Triclinic Co4VGeO8 from first principles

The starting structure is that of Ni4TiGeO8 (F-43m), with Ti replaced by V, and Ni replaced by Co.

Method
VASP relaxed the atoms and the lattice in PBE+U, with PBE PAW potentials (O, V_pv, Co, Ge_d), a 520 eV cutoff, Gaussian smearing of 0.05 eV, U = 3.25 eV on V d, U = 3.32 eV on Co d and 5×5×5 k-points along the computed cell's own vectors. r2SCAN was run once at that geometry, with no U, from the same starting spins. The spins are collinear and spin–orbit coupling is left out, so no moment has an orbital part. An atom's moment is the part within a sphere round it, so the atoms' moments needn't add up to the cell's. In a test, such moments on V to Ni lay typically 0.2 to 0.4 μB from measured ordered moments. In a test, a search of spin orders like the one below ended with antiparallel spins for three in four known antiferromagnets, and with parallel ones for seven in eight ferromagnets.

Computing times, on virtual CPUs of a shared server
Method | k-points | Work | Runs | Total CPU time
PBE+U (VASP) | 5×5×5 | 1 cell of 14 atoms, relaxed | 24 | 7.1 h
r2SCAN (VASP) | 5×5×5 | 1 cell of 14 atoms, fixed geometry | 1 | 8.7 h
A total includes any relaxation, mostly from another method's geometry, and further runs for band edges, spin states, other properties or references, whose cells and meshes can differ.

The relaxed crystal lies within 0.1 Å of the higher symmetry I-4m2. In a test of crystals so near a higher symmetry, about one in twenty had stopped over 1 meV per atom short of its minimum. The PBE+U formation energy is against the pure elements, each relaxed by the same method but with no U on V or Co. It includes the fitted corrections of Wang et al. (2021) that the Materials Project uses: −0.687 eV for each O, −1.700 eV for each V and −1.638 eV for each Co. In a test on known compounds, such values lay typically 0.05 eV per atom from measured enthalpies, and over 0.18 in one case of ten. It doesn't show whether the crystal is stable against other compounds.

Structure
The crystal is triclinic, P1 (No. 1), with a = 5.935 Å, b = 5.940 Å, c = 5.974 Å, α = 119.8°, β = 119.6°, γ = 90.1°. These and the sites are of the conventional cell, and the computed one has 14 atoms.

Element | Site | Position | Spin moment in PBE+U (μB) | Spin moment in r2SCAN (μB)
O | 1a | 0.3843, 0.1294, 0.2616 | 0.07 | 0.14
O | 1a | 0.8729, 0.1219, 0.7425 | 0.07 | 0.13
O | 1a | 0.8764, 0.6207, 0.7414 | 0.06 | 0.14
O | 1a | 0.8821, 0.1289, 0.2587 | 0.06 | 0.12
O | 1a | 0.8789, 0.6239, 0.2502 | 0.10 | 0.14
O | 1a | 0.3783, 0.6272, 0.7528 | 0.10 | 0.12
O | 1a | 0.3759, 0.1213, 0.7538 | 0.10 | 0.13
O | 1a | 0.3728, 0.6248, 0.2525 | 0.09 | 0.12
V | 1a | 0.0029, 0.9996, 0.0013 | 1.22 | −0.80
Co | 1a | 0.1259, 0.3739, 0.7512 | 2.71 | 2.66
Co | 1a | 0.6275, 0.3731, 0.2520 | 2.71 | 2.66
Co | 1a | 0.6281, 0.8769, 0.2529 | 2.71 | 2.66
Co | 1a | 0.6290, 0.3752, 0.7509 | 2.71 | 2.66
Ge | 1a | 0.2516, 0.7495, 0.5023 | 0.04 | 0.04

Results
Net spin moment of the 14-atom cell: PBE+U gives 13.00 μB, r2SCAN gives 11.00 μB
Formation energy: PBE+U gives −1.721 eV/atom
Volume: PBE+U gives 10.72 Å³ per atom

In PBE+U the state given has parallel spins, and a gap at the computed k-points. Its spins started with sizes of 3 μB on V and 0.6 μB on Co. The crystal was first relaxed from a start with parallel spins, and two other patterns of signs were then tried at that geometry. The first state was taken further. The nearest other had antiparallel spins that don't cancel, with a net moment of 1.00 μB for this cell, and lay 30 meV per atom of Co or V above it. An order that wasn't tried may lie lower. While the symmetry was kept, the lowest of these states had partly filled d levels and no gap. So it was relaxed again with no symmetry, which lets the d orbitals fill otherwise. That lowered it by 37 meV per atom, and gave the structure and values here. The orders weren't compared again. Any distortions of under 0.02 Å were then averaged out. The crystal started in the space group F-43m and ended in P1. That change may belong to this one state at 0 K, and need not be seen in a sample. r2SCAN reached another spin state than PBE+U did.